Crystal record: CuAgAl2C2O2Cl8 (P1)

This crystal was built from CuAlCOCl4 (P-1) by replacing 50% of the Cu by Ag in an ordered pattern.

Method
Our DFT code relaxed the cell in r2SCAN+D3(BJ), with our DFT code's soft PAW datasets, plane waves to 500 eV, Gaussian smearing of 0.02 eV. A copy was also relaxed with the hybrid HSE06+D3(BJ) (our DFT code).

Computing times, on virtual CPUs of a shared AMD EPYC server
Method | k-points | One run
r2SCAN+D3(BJ) (our DFT code) | 4×5×4 | 4.2 min on 1 CPU
r2SCAN+rVV10 (VASP) | 4×5×4 | not given
r2SCAN-L (VASP) | 4×5×4 | not given
LC-ωPBE (our DFT code) | 2×3×2 | 4.6 min on 1 CPU
HSE06+D3(BJ) (our DFT code) | 3×3×3 | 96 s on 2 CPUs
One run is the wall time to compute the 16-atom cell from scratch, at fixed geometry with those k-points, plus any analysis of its bands, orbitals and charges, which differs between methods. Semilocal runs correct the energies, forces and stresses of HSE06+D3(BJ) (our DFT code) for a coarse k-mesh, and a single run's time leaves them out.

The formation energy's elemental references include diamond-cubic C. HSE06+D3(BJ) (our DFT code): In tests on layered crystals, this functional made a layer's own lattice about 1% too small, and put the layers about 3% too close. The HSE06+D3(BJ) k-mesh is coarse, which can put its gap about 0.05 eV off.

Structure
The crystal is triclinic (P1). Its primitive cell in extended XYZ format, in Å:
16
Lattice="-0.7472 -0.169 -6.9346 -6.8794 -0.0456 -0.0879 -2.9588 7.8952 -1.2249" pbc="T T T"
C -3.211 1.682 -2.238
C -7.746 6.02 -6.07
O -4.298 1.777 -2.512
O -6.647 6.038 -5.798
Al -3.751 5.887 -2.676
Al -6.658 1.781 -5.548
Cl -2.942 4.799 -0.974
Cl -7.438 2.864 -7.243
Cl -5.752 6.458 -2.344
Cl -4.639 1.25 -5.856
Cl -9.311 7.527 -3.067
Cl -1.022 0.045 -5.13
Cl -6.947 3.099 -3.883
Cl -3.595 4.65 -4.44
Ag -1.194 1.626 -1.866
Cu -9.533 5.941 -6.333

Stability
At 0 K, r2SCAN+D3(BJ) finds no imaginary vibration at the zone centre. Its r2SCAN+D3(BJ) energy of mixing from CuAlCOCl4 and AgAlCOCl4 in the P-1 structure is +4 meV/atom.

Properties
Property | Method and value
Band gap (eV) | r2SCAN+D3(BJ) gives 3.91, HSE06+D3(BJ) gives 5.41
Formation energy (eV/atom) | r2SCAN+D3(BJ) gives −1.241, HSE06+D3(BJ) gives −1.156
Volume per atom (Å³) | r2SCAN+D3(BJ) gives 23.65, HSE06+D3(BJ) gives 23.63
Bulk modulus (GPa) | HSE06+D3(BJ) gives 10

In r2SCAN+D3(BJ) the gap is nearly direct; the valence edge is mainly Cu d; the conduction edge is mainly C p and O p. LC-ωPBE typically makes a semiconductor's gap 4.5 eV too wide. The hybrid LC-ωPBE in our DFT code disagrees on the band gap, giving 11.17 eV. Local-orbital LDA in the program CP2K disagrees on the volume per atom, giving 21.68 Å³.